Relaxed structures: Hf2TiPd4P4

A uniaxial stress strained Hf2TiPd4P4 along [001]. Positive strain is tensile. Indices refer to the conventional cell of the ordered crystal (Pm). The atoms and the rest of the lattice relaxed, so that the only stress is the imposed one.

Hf2TiPd4P4 (Pm), relaxed in GAM (VASP):
{"group": "Pm", "cell": {"a": 6.251, "b": 3.704, "c": 7.422, "beta": 91.63}, "sites": [["Hf", "1a", 0.994, 0, 0.9949], ["Hf", "1b", 0.917, 0.5, 0.6306], ["P", "1a", 0.2018, 0, 0.6871], ["P", "1a", 0.6909, 0, 0.4275], ["P", "1b", 0.2251, 0.5, 0.1861], ["P", "1b", 0.6966, 0.5, 0.9411], ["Pd", "1a", 0.1093, 0, 0.376], ["Pd", "1a", 0.597, 0, 0.7417], ["Pd", "1b", 0.3097, 0.5, 0.8689], ["Pd", "1b", 0.8138, 0.5, 0.2501], ["Ti", "1a", 0.495, 0, 0.1268]]}

Hf2TiPd4P4 (Pm), -0.75% uniaxial strain along [001], relaxed in r2SCAN (VASP):
{"group": "Pm", "cell": {"a": 6.382, "b": 3.753, "c": 7.368, "beta": 91.05}, "sites": [["Hf", "1a", 0.9941, 0, 0.9955], ["Hf", "1b", 0.9186, 0.5, 0.6244], ["P", "1a", 0.1997, 0, 0.6866], ["P", "1a", 0.6826, 0, 0.4278], ["P", "1b", 0.2292, 0.5, 0.1881], ["P", "1b", 0.7024, 0.5, 0.9388], ["Pd", "1a", 0.1068, 0, 0.3714], ["Pd", "1a", 0.6002, 0, 0.7404], ["Pd", "1b", 0.3116, 0.5, 0.8704], ["Pd", "1b", 0.8124, 0.5, 0.2512], ["Ti", "1a", 0.4927, 0, 0.1363]]}

Hf2TiPd4P4 (Pm), -0.75% uniaxial strain along [001], relaxed in PBEsol (VASP):
{"group": "Pm", "cell": {"a": 6.298, "b": 3.734, "c": 7.323, "beta": 90.83}, "sites": [["Hf", "1a", 0.9933, 0, 0.995], ["Hf", "1b", 0.9196, 0.5, 0.6255], ["P", "1a", 0.2058, 0, 0.6846], ["P", "1a", 0.6805, 0, 0.4277], ["P", "1b", 0.2278, 0.5, 0.1895], ["P", "1b", 0.6996, 0.5, 0.9403], ["Pd", "1a", 0.1071, 0, 0.3716], ["Pd", "1a", 0.5997, 0, 0.7411], ["Pd", "1b", 0.312, 0.5, 0.8696], ["Pd", "1b", 0.813, 0.5, 0.2524], ["Ti", "1a", 0.4921, 0, 0.1336]]}

Hf2TiPd4P4 (Pm), -0.75% uniaxial strain along [001], relaxed in GAM (VASP):
{"group": "Pm", "cell": {"a": 6.257, "b": 3.716, "c": 7.365, "beta": 91.55}, "sites": [["Hf", "1a", 0.9934, 0, 0.9948], ["Hf", "1b", 0.9179, 0.5, 0.6307], ["P", "1a", 0.202, 0, 0.687], ["P", "1a", 0.692, 0, 0.4275], ["P", "1b", 0.2252, 0.5, 0.1871], ["P", "1b", 0.6966, 0.5, 0.9404], ["Pd", "1a", 0.1085, 0, 0.3752], ["Pd", "1a", 0.5972, 0, 0.7422], ["Pd", "1b", 0.3099, 0.5, 0.8686], ["Pd", "1b", 0.8133, 0.5, 0.25], ["Ti", "1a", 0.4943, 0, 0.1274]]}

Hf2TiPd4P4 (Pm), -1.5% uniaxial strain along [001], relaxed in r2SCAN (VASP):
{"group": "Pm", "cell": {"a": 6.396, "b": 3.765, "c": 7.313, "beta": 90.98}, "sites": [["Hf", "1a", 0.9935, 0, 0.9954], ["Hf", "1b", 0.9195, 0.5, 0.6244], ["P", "1a", 0.1998, 0, 0.6865], ["P", "1a", 0.6837, 0, 0.428], ["P", "1b", 0.2295, 0.5, 0.1889], ["P", "1b", 0.7025, 0.5, 0.9379], ["Pd", "1a", 0.1061, 0, 0.3705], ["Pd", "1a", 0.6005, 0, 0.7418], ["Pd", "1b", 0.3115, 0.5, 0.8698], ["Pd", "1b", 0.812, 0.5, 0.2509], ["Ti", "1a", 0.4918, 0, 0.1366]]}

Hf2TiPd4P4 (Pm), -1.5% uniaxial strain along [001], relaxed in PBEsol (VASP):
{"group": "Pm", "cell": {"a": 6.313, "b": 3.745, "c": 7.268, "beta": 90.77}, "sites": [["Hf", "1a", 0.9927, 0, 0.9948], ["Hf", "1b", 0.9206, 0.5, 0.6256], ["P", "1a", 0.2059, 0, 0.6846], ["P", "1a", 0.6814, 0, 0.4279], ["P", "1b", 0.2279, 0.5, 0.1901], ["P", "1b", 0.6996, 0.5, 0.9396], ["Pd", "1a", 0.1065, 0, 0.3708], ["Pd", "1a", 0.5998, 0, 0.7423], ["Pd", "1b", 0.3122, 0.5, 0.869], ["Pd", "1b", 0.8124, 0.5, 0.2524], ["Ti", "1a", 0.4913, 0, 0.1339]]}

Hf2TiPd4P4 (Pm), -1.5% uniaxial strain along [001], relaxed in GAM (VASP):
{"group": "Pm", "cell": {"a": 6.265, "b": 3.728, "c": 7.309, "beta": 91.47}, "sites": [["Hf", "1a", 0.9929, 0, 0.9947], ["Hf", "1b", 0.9187, 0.5, 0.6309], ["P", "1a", 0.2024, 0, 0.6869], ["P", "1a", 0.6926, 0, 0.4274], ["P", "1b", 0.2247, 0.5, 0.1876], ["P", "1b", 0.6963, 0.5, 0.9402], ["Pd", "1a", 0.1085, 0, 0.3746], ["Pd", "1a", 0.5975, 0, 0.7426], ["Pd", "1b", 0.3101, 0.5, 0.8678], ["Pd", "1b", 0.8129, 0.5, 0.2504], ["Ti", "1a", 0.4937, 0, 0.1276]]}

Hf2TiPd4P4 (Pm), -2.25% uniaxial strain along [001], relaxed in r2SCAN (VASP):
{"group": "Pm", "cell": {"a": 6.406, "b": 3.779, "c": 7.257, "beta": 90.88}, "sites": [["Hf", "1a", 0.9927, 0, 0.9953], ["Hf", "1b", 0.9205, 0.5, 0.6242], ["P", "1a", 0.2, 0, 0.6865], ["P", "1a", 0.6846, 0, 0.4282], ["P", "1b", 0.2299, 0.5, 0.1899], ["P", "1b", 0.7026, 0.5, 0.937], ["Pd", "1a", 0.1056, 0, 0.3696], ["Pd", "1a", 0.6006, 0, 0.7433], ["Pd", "1b", 0.3114, 0.5, 0.8692], ["Pd", "1b", 0.8115, 0.5, 0.2505], ["Ti", "1a", 0.4908, 0, 0.1369]]}

Hf2TiPd4P4 (Pm), -2.25% uniaxial strain along [001], relaxed in PBEsol (VASP):
{"group": "Pm", "cell": {"a": 6.328, "b": 3.756, "c": 7.213, "beta": 90.7}, "sites": [["Hf", "1a", 0.9921, 0, 0.9947], ["Hf", "1b", 0.9216, 0.5, 0.6257], ["P", "1a", 0.2062, 0, 0.6846], ["P", "1a", 0.6824, 0, 0.428], ["P", "1b", 0.2279, 0.5, 0.1908], ["P", "1b", 0.6996, 0.5, 0.939], ["Pd", "1a", 0.1059, 0, 0.37], ["Pd", "1a", 0.5999, 0, 0.7434], ["Pd", "1b", 0.3124, 0.5, 0.8683], ["Pd", "1b", 0.8119, 0.5, 0.2523], ["Ti", "1a", 0.4904, 0, 0.1342]]}

Hf2TiPd4P4 (Pm), -2.25% uniaxial strain along [001], relaxed in GAM (VASP):
{"group": "Pm", "cell": {"a": 6.271, "b": 3.74, "c": 7.253, "beta": 91.38}, "sites": [["Hf", "1a", 0.9922, 0, 0.9945], ["Hf", "1b", 0.9198, 0.5, 0.631], ["P", "1a", 0.2029, 0, 0.6869], ["P", "1a", 0.6936, 0, 0.4274], ["P", "1b", 0.2243, 0.5, 0.1883], ["P", "1b", 0.6961, 0.5, 0.9397], ["Pd", "1a", 0.108, 0, 0.374], ["Pd", "1a", 0.598, 0, 0.743], ["Pd", "1b", 0.3103, 0.5, 0.8673], ["Pd", "1b", 0.8124, 0.5, 0.2506], ["Ti", "1a", 0.4928, 0, 0.1281]]}

Hf2TiPd4P4 (Pm), -2.25% uniaxial strain along [001], other dimensions held, relaxed in r2SCAN (VASP):
{"group": "Pm", "cell": {"a": 6.368, "b": 3.743, "c": 7.257, "beta": 91.1}, "sites": [["Hf", "1a", 0.9932, 0, 0.9951], ["Hf", "1b", 0.9195, 0.5, 0.6247], ["P", "1a", 0.2012, 0, 0.6859], ["P", "1a", 0.6821, 0, 0.4281], ["P", "1b", 0.2304, 0.5, 0.1902], ["P", "1b", 0.702, 0.5, 0.938], ["Pd", "1a", 0.1074, 0, 0.3704], ["Pd", "1a", 0.5992, 0, 0.7415], ["Pd", "1b", 0.3116, 0.5, 0.8697], ["Pd", "1b", 0.8121, 0.5, 0.2514], ["Ti", "1a", 0.4916, 0, 0.1358]]}

Hf2TiPd4P4 (Pm), -2.25% uniaxial strain along [001], other dimensions held, relaxed in PBEsol (VASP):
{"group": "Pm", "cell": {"a": 6.284, "b": 3.723, "c": 7.213, "beta": 90.87}, "sites": [["Hf", "1a", 0.9926, 0, 0.9946], ["Hf", "1b", 0.9205, 0.5, 0.6258], ["P", "1a", 0.2068, 0, 0.684], ["P", "1a", 0.6796, 0, 0.4279], ["P", "1b", 0.2293, 0.5, 0.1915], ["P", "1b", 0.6995, 0.5, 0.9396], ["Pd", "1a", 0.1074, 0, 0.3705], ["Pd", "1a", 0.599, 0, 0.7421], ["Pd", "1b", 0.3122, 0.5, 0.869], ["Pd", "1b", 0.8124, 0.5, 0.2527], ["Ti", "1a", 0.4911, 0, 0.1332]]}

Hf2TiPd4P4 (Pm), -2.25% uniaxial strain along [001], other dimensions held, relaxed in GAM (VASP):
{"group": "Pm", "cell": {"a": 6.251, "b": 3.705, "c": 7.253, "beta": 91.6}, "sites": [["Hf", "1a", 0.9926, 0, 0.9943], ["Hf", "1b", 0.9186, 0.5, 0.6311], ["P", "1a", 0.2032, 0, 0.6865], ["P", "1a", 0.6917, 0, 0.4275], ["P", "1b", 0.2254, 0.5, 0.1886], ["P", "1b", 0.6958, 0.5, 0.94], ["Pd", "1a", 0.1093, 0, 0.3744], ["Pd", "1a", 0.5966, 0, 0.7421], ["Pd", "1b", 0.3104, 0.5, 0.8679], ["Pd", "1b", 0.8131, 0.5, 0.2505], ["Ti", "1a", 0.4934, 0, 0.1278]]}
